Monoclinic Ga2ScAs3 from first principles

Ga2ScAs3 was built from Ga2AlN3 (Cm; itself made from GaN by substitution) by replacing N by As, then replacing Al by Sc.

How was it computed?
The geometry is from PBE (VASP, 450 eV cutoff) under symmetry constraints.

Computing times, on virtual CPUs of a shared server
Method | k-points | One run
PBE (VASP) | 6×6×3 | 4.3 min on 2 CPUs
One run is the wall time to compute the 12-atom cell from scratch, at fixed geometry with those k-points, plus any analysis of its bands, orbitals and charges, which differs between methods.

Where are the atoms?
The crystal is monoclinic (Cm). Its primitive cell in fractional coordinates:
a, b, c = 4.128, 8.006, 10.011 Å; α, β, γ = 105.78°, 90°, 104.94°
As 0.1536 0.3072 0.1921
As 0.4381 0.8762 0.2265
As 0.4885 0.9769 0.8471
As 0.765 0.5299 0.8885
As 0.8127 0.6254 0.517
As 0.0958 0.1916 0.5781
Sc 0.2782 0.5565 0.0523
Sc 0.9402 0.8805 0.3845
Ga 0.2161 0.4323 0.4567
Ga 0.6114 0.2227 0.7239
Ga 0.5604 0.1207 0.1087
Ga 0.89 0.7801 0.7747

Sc has 4 As at 2.59 to 2.68 Å; Ga has 4 As at 2.48 to 2.55 Å.

What does the calculation predict?
Property | PBE
Band gap (eV) | 0.53
Formation energy (eV/atom) | −0.462
Volume per atom (Å³) | 25.56
Harmonic-mean electron mass (m_e) | 0.067
Harmonic-mean hole mass (m_e) | 0.18

In PBE the gap is direct; the valence edge is mainly As p; the conduction edge is mainly Ga s and As s. The machine-learned potential PET-OMAD-S+D3(BJ) has no result, as it relaxes the crystal to another structure.